Relaxed structures: CsLiSeO4

One point defect at a time was put into CsLiSeO4: Li vacancy; Se vacancy. The perfect cell has 56 atoms. Its lattice was held, and the atoms relaxed.

CsLiSeO4 (F-43m), relaxed in r2SCAN:
{"group": "F-43m", "cell": {"a": 8.136}, "sites": [["Cs", "4a", 0, 0, 0], ["Li", "4d", 0.25, 0.25, 0.75], ["O", "16e", 0.1162, 0.1162, 0.6162], ["Se", "4b", 0, 0, 0.5]]}

CsLiSeO4 (F-43m), relaxed in r2SCAN+rVV10:
{"group": "F-43m", "cell": {"a": 8.089}, "sites": [["Cs", "4a", 0, 0, 0], ["Li", "4d", 0.25, 0.25, 0.75], ["O", "16e", 0.1168, 0.1168, 0.6168], ["Se", "4b", 0, 0, 0.5]]}

A neutral Li vacancy in CsLiSeO4 (F-43m), 56-atom cell, spin-polarized, relaxed in r2SCAN:
{"group": "F-43m", "cell": {"a": 16.273}, "sites": [["Cs", "16e", 0.1251, 0.1251, 0.1251], ["Cs", "16e", 0.1341, 0.1341, 0.6341], ["Li", "4c", 0.25, 0.25, 0.25], ["Li", "24f", 0, 0, 0.252], ["O", "16e", 0.1809, 0.1809, 0.8191], ["O", "16e", 0.1834, 0.1834, 0.3166], ["O", "48h", 0.0643, 0.0643, 0.8197], ["O", "48h", 0.0675, 0.0675, 0.3162], ["Se", "16e", 0.1229, 0.1229, 0.8771], ["Se", "16e", 0.1253, 0.1253, 0.3747]]}

A neutral Li vacancy in CsLiSeO4 (F-43m), 56-atom cell, spin-polarized, relaxed in PBEsol:
{"group": "F-43m", "cell": {"a": 16.289}, "sites": [["Cs", "16e", 0.1246, 0.1246, 0.1246], ["Cs", "16e", 0.1364, 0.1364, 0.6364], ["Li", "4c", 0.25, 0.25, 0.25], ["Li", "24f", 0, 0, 0.2523], ["O", "16e", 0.1812, 0.1812, 0.8188], ["O", "16e", 0.1838, 0.1838, 0.3162], ["O", "48h", 0.064, 0.064, 0.8195], ["O", "48h", 0.0675, 0.1845, 0.4325], ["Se", "16e", 0.1229, 0.1229, 0.8771], ["Se", "16e", 0.1255, 0.1255, 0.3745]]}

A neutral Li vacancy in CsLiSeO4 (F-43m), 56-atom cell, spin-polarized, relaxed in r2SCAN+rVV10:
{"group": "F-43m", "cell": {"a": 16.177}, "sites": [["Cs", "16e", 0.1252, 0.1252, 0.1252], ["Cs", "16e", 0.1331, 0.1331, 0.6331], ["Li", "4c", 0.25, 0.25, 0.25], ["Li", "24f", 0, 0, 0.2519], ["O", "16e", 0.1819, 0.1819, 0.8181], ["O", "16e", 0.1836, 0.1836, 0.3164], ["O", "48h", 0.0646, 0.0646, 0.8189], ["O", "48h", 0.0672, 0.0672, 0.316], ["Se", "16e", 0.1235, 0.1235, 0.8765], ["Se", "16e", 0.1252, 0.1252, 0.3748]]}

A neutral Se vacancy in CsLiSeO4 (F-43m), 56-atom cell, spin-polarized, relaxed in r2SCAN (doubtful: the cell's symmetry or starting geometry may have kept it from a lower structure):
{"group": "F-43m", "cell": {"a": 16.273}, "sites": [["Cs", "4a", 0, 0, 0], ["Cs", "4b", 0, 0, 0.5], ["Cs", "24g", 0.0032, 0.25, 0.75], ["Li", "16e", 0.1253, 0.1253, 0.1253], ["Li", "16e", 0.1287, 0.1287, 0.6287], ["O", "16e", 0.1919, 0.1919, 0.1919], ["O", "16e", 0.2044, 0.2044, 0.7044], ["O", "48h", 0.0581, 0.0581, 0.1924], ["O", "48h", 0.0584, 0.0584, 0.6916], ["Se", "4c", 0.25, 0.25, 0.25], ["Se", "24f", 0, 0, 0.2504]]}

A neutral Se vacancy in CsLiSeO4 (F-43m), 56-atom cell, spin-polarized, relaxed in PBEsol (doubtful: the cell's symmetry or starting geometry may have kept it from a lower structure):
{"group": "F-43m", "cell": {"a": 16.289}, "sites": [["Cs", "4a", 0, 0, 0], ["Cs", "4b", 0, 0, 0.5], ["Cs", "24g", 0.003, 0.25, 0.75], ["Li", "16e", 0.1253, 0.1253, 0.1253], ["Li", "16e", 0.1294, 0.1294, 0.6294], ["O", "16e", 0.1916, 0.1916, 0.1916], ["O", "16e", 0.2047, 0.2047, 0.7047], ["O", "48h", 0.0584, 0.0584, 0.1923], ["O", "48h", 0.0587, 0.0587, 0.6912], ["Se", "4c", 0.25, 0.25, 0.25], ["Se", "24f", 0, 0, 0.2506]]}

A neutral Se vacancy in CsLiSeO4 (F-43m), 56-atom cell, spin-polarized, relaxed in r2SCAN+rVV10 (doubtful: the cell's symmetry or starting geometry may have kept it from a lower structure):
{"group": "F-43m", "cell": {"a": 16.177}, "sites": [["Cs", "4a", 0, 0, 0], ["Cs", "4b", 0, 0, 0.5], ["Cs", "24g", 0.0025, 0.25, 0.75], ["Li", "16e", 0.1252, 0.1252, 0.1252], ["Li", "16e", 0.1294, 0.1294, 0.6294], ["O", "16e", 0.1916, 0.1916, 0.1916], ["O", "16e", 0.2043, 0.2043, 0.7043], ["O", "48h", 0.0584, 0.0584, 0.1923], ["O", "48h", 0.0587, 0.0587, 0.6911], ["Se", "4c", 0.25, 0.25, 0.25], ["Se", "24f", 0, 0, 0.2506]]}
